Relaxed structures: Ta2Nb2Ru

Films of Ta2Nb2Ru were cut with (001) or (101) faces. Each has the bulk's composition, and bare surfaces. Indices refer to the conventional cell of the ordered crystal (I4/mmm). The in-plane lattice was held at the bulk's, and all atoms relaxed.

The (001) surface of Ta2Nb2Ru (I4/mmm), 16.3 Å film, relaxed in r2SCAN:
10
Lattice="3.2174 0 0 0 3.2174 0 0 0 27.6431" pbc="T T F"
Nb 1.609 1.609 6.503
Ta 0 0 8.143
Ru 1.609 1.609 9.729
Ta 0 0 11.315
Nb 1.609 1.609 13.005
Nb 0 0 14.638
Ta 1.609 1.609 16.328
Ru 0 0 17.914
Ta 1.609 1.609 19.5
Nb 0 0 21.14

The (001) surface of Ta2Nb2Ru (I4/mmm), 16.3 Å film, relaxed in PBEsol:
10
Lattice="3.1986 0 0 0 3.1986 0 0 0 27.6431" pbc="T T F"
Nb 1.599 1.599 6.567
Ta 0 0 8.199
Ru 1.599 1.599 9.769
Ta 0 0 11.344
Nb 1.599 1.599 13.015
Nb 0 0 14.628
Ta 1.599 1.599 16.299
Ru 0 0 17.875
Ta 1.599 1.599 19.444
Nb 0 0 21.077

The (101) surface of Ta2Nb2Ru (I4/mmm), 9.4 Å film, relaxed in r2SCAN:
15
Lattice="8.5075 0.0045 0 -0.6101 3.1591 0 0 0 21.8087" pbc="T T F"
Ta 0.698 1.773 6.713
Nb 4.234 2.456 7.16
Ru 7.402 3.068 7.862
Nb 2.615 0.505 8.291
Ta 5.781 1.116 8.992
Ta 0.322 1.701 9.675
Nb 3.514 2.317 10.216
Ru 6.674 2.927 10.904
Nb 1.937 0.374 11.592
Ta 5.129 0.99 12.133
Ta 8.177 1.579 12.816
Nb 2.835 2.186 13.517
Ru 5.946 2.787 13.946
Nb 1.216 0.235 14.649
Ta 4.752 0.918 15.095

The (101) surface of Ta2Nb2Ru (I4/mmm), 9.4 Å film, relaxed in PBEsol:
15
Lattice="8.4346 0 0 -0.6065 3.1406 0 0 0 21.8087" pbc="T T F"
Ta 0.714 1.767 6.733
Nb 4.199 2.44 7.182
Ru 7.335 3.045 7.872
Nb 2.596 0.501 8.317
Ta 5.733 1.107 9.005
Ta 0.321 1.691 9.68
Nb 3.484 2.302 10.222
Ru 6.615 2.906 10.904
Nb 1.918 0.37 11.587
Ta 5.081 0.981 12.129
Ta 8.103 1.565 12.804
Nb 2.806 2.171 13.492
Ru 5.895 2.767 13.937
Nb 1.203 0.232 14.626
Ta 4.688 0.905 15.076
